Crystal record: K5NaMnCl8 (Immm)

K5NaMnCl8 was built from Na6MnCl8 (Fm-3m) by replacing 83.3% of the Na by K in an ordered pattern.

We optimised the atoms and lattice with plane-wave PBEsol, keeping the symmetry. We then ran the hybrid HSE06 on the result. For comparison we relaxed it with the machine-learned potential PET-OMat-S.

Computing times, on virtual CPUs of a shared Intel Xeon (Granite Rapids) server
Method | k-points | One run
PBEsol | 4×4×4 | 2.9 min on 2 CPUs
HSE06 | 2×2×2 | 5.7 min on 2 CPUs
PET-OMat-S | n/a | under 1 s on 1 CPU
One run is the wall time to compute the 15-atom cell from scratch, at fixed geometry with those k-points, plus any analysis of its bands, orbitals and charges, which differs between methods.

The formation energy's elemental references include antiferromagnetic fcc Mn. The spins were started parallel, and another order may lie lower.

Band gap (eV): PBEsol gives 2.49, HSE06 gives 4.97
Formation energy (eV/atom): PBEsol gives −1.789, PET-OMat-S gives −1.917
Spin moment per atom (μB): PBEsol gives 0.33, HSE06 gives 0.33
Volume per atom (Å³): PBEsol gives 29.71, PET-OMat-S gives 31.54
Bulk modulus (GPa): PBEsol gives 18, PET-OMat-S gives 16
Shear modulus (GPa): PBEsol gives 10, PET-OMat-S gives 9

In PBEsol the valence edge is mainly Mn d and Cl p; the conduction edge is mainly Mn d.

At 0 K, PBEsol finds no imaginary vibration at the zone centre. Its PBEsol energy of mixing from Na6MnCl8 and K6MnCl8 in the Fm-3m structure is +10 meV/atom.

{"space_group": "Immm (No. 71)", "abc_angstrom": [8.42, 8.743, 12.106], "angles": [90, 90, 90], "sites": [["K", "8k", 0.25, 0.25, 0.25], ["K", "2d", 0, 0.5, 0], ["Na", "2b", 0.5, 0, 0], ["Cl", "4j", 0.5, 0, 0.2395], ["Cl", "8n", 0.2179, 0.2037, 0], ["Cl", "4i", 0, 0, 0.2085], ["Mn", "2a", 0, 0, 0]]}

K has 6 Cl at 3.04 to 3.17 Å; Na has 6 Cl at 2.90 to 2.97 Å; Mn has 6 Cl at 2.52 to 2.56 Å.